Mn3AgAl4 (Pmmm)

This crystal was built from Mn3CuAl4 (Pmmm) by replacing Cu by Ag.

Structure relaxed by PBEsol in the program VASP. Also run on that structure: MS-B86bl (VASP). Relaxed separately: the machine-learned potential PET-OMat-S.

Computing times, on virtual CPUs of a shared Intel Xeon server
Method | k-points | One run
PBEsol (VASP) | 12×8×4 | not given
MS-B86bl (VASP) | 12×8×4 | not given
PET-OMat-S | n/a | under 1 s on 1 CPU
PBEsol+DMFT (w2dynamics) | 12×8×4 | 8.3 min on 8 CPUs
One run is the wall time to compute the 8-atom cell from scratch, at fixed geometry with those k-points, plus any analysis of its bands, orbitals and charges, which differs between methods. DMFT's k-points and times are for primitive cells, which can have fewer atoms, and one run covers its bands and all the iterations of its loop.

A machine-learned potential finds that this structure, once disturbed, distorts and gains at least 17 meV per atom. The formation energy's elemental references include antiferromagnetic fcc Mn. MS-B86bl is a meta-GGA “made simple”, meant for molecules on metals. The density of states is a broadened average over interpolated bands, and can be 20% or more from the value at the Fermi level itself. Bulk Mn3AgAl4 was computed with parallel spins. At its relaxed geometry under PBEsol, one antiparallel start ends about 165 meV per magnetic atom higher, and no other order was tried.

Property | Method and value
Formation energy (eV/atom) | PBEsol gives −0.145, PET-OMat-S gives −0.171
Spin moment per atom (μB) | PBEsol gives 0.63, MS-B86bl gives 0.90
Volume per atom (Å³) | PBEsol gives 13.14, PET-OMat-S gives 13.89
Density of states at E_F (states/eV per atom) | PBEsol gives 0.88, MS-B86bl gives 0.60

It has no band gap in PBEsol, and the states at the Fermi level are mainly Mn d. r2SCAN in the program VASP has no result, as it relaxes the crystal to another structure. Dynamical mean-field theory (PBEsol+DMFT in w2dynamics; U = 6 eV and J = 0.76 eV on Mn d) describes the paramagnet at 600 K. Such results depend on U and J. The paramagnet is a metal whose quasiparticles are damped, so its mass enhancement is rough. It has a mass enhancement of 3.6 and unscreened d moments of up to 1.8 μB.

At 0 K, PET-OMat-S finds it unstable, with imaginary vibration at the zone centre (down to 81i cm⁻¹).

The crystal is orthorhombic, Pmmm (No. 47), with a = 2.913 Å, b = 4.247 Å, c = 8.493 Å. Its sites are Al 1f (1/2, 1/2, 0), 1h (1/2, 1/2, 1/2), 2s (1/2, 0, 0.232); Mn 1a (0, 0, 0), 2r (0, 1/2, 0.248); Ag 1c (0, 0, 1/2).